Computed properties of Ta4Ti2NbVB8 (C2/m)

Ta4Ti2NbVB8 was modelled from Ta2TiVC4 (P2/m; itself made from VTaC2 by substitution) by replacing C by B, then replacing 50% of the V by Nb in an ordered pattern.

PBEsol: plane-wave DFT (Quantum ESPRESSO), gave the structure
PET-OMat-S: machine-learned potential, relaxed for itself

Computing times, on virtual CPUs of a shared server
Method | k-points | One run
PBEsol (Quantum ESPRESSO) | 6×6×6 | 4.8 min on 16 CPUs
PET-OMat-S | n/a | under 1 s on 1 CPU
One run is the wall time to compute the 16-atom cell from scratch, at fixed geometry with those k-points, plus any analysis of its bands, orbitals and charges, which differs between methods.

The density of states is a broadened average over interpolated bands, and can be 20% or more from the value at the Fermi level itself.

Property | Method and value
Formation energy (eV/atom) | PBEsol gives −0.574, PET-OMat-S gives −0.561
Volume per atom (Å³) | PBEsol gives 11.43, PET-OMat-S gives 11.74
Bulk modulus (GPa) | PET-OMat-S gives 223
Density of states within 0.4 eV of E_F (states/eV per atom) | PBEsol gives 0.25

It has no band gap in PBEsol.

At 0 K, PET-OMat-S finds no imaginary vibration at the zone centre. Its PBEsol energy of mixing from Ta2TiVB4 and Ta2TiNbB4 in the P2/m structure is +5 meV/atom.

The crystal is monoclinic (C2/m). Its primitive cell in extended XYZ format, in Å:
16
Lattice="1.8374 -5.1879 3.1898 1.8374 -5.1879 -3.1898 3.689 5.1896 0" pbc="T T T"
B 3.685 -6.444 0.037
B 1.847 -1.256 -0.037
B 3.679 1.258 -0.037
B 5.516 -3.93 0.037
B 4.574 -1.247 -1.595
B 4.617 -1.278 1.595
B 2.747 -3.909 -1.595
B 2.79 -3.939 1.595
Ti 0 0 0
Ti 1.837 -5.188 0
Nb 2.763 0.001 1.595
V 2.763 0.001 -1.595
Ta 1.844 2.595 0
Ta 3.682 -2.593 0
Ta 0.919 -2.594 -1.595
Ta 0.919 -2.594 1.595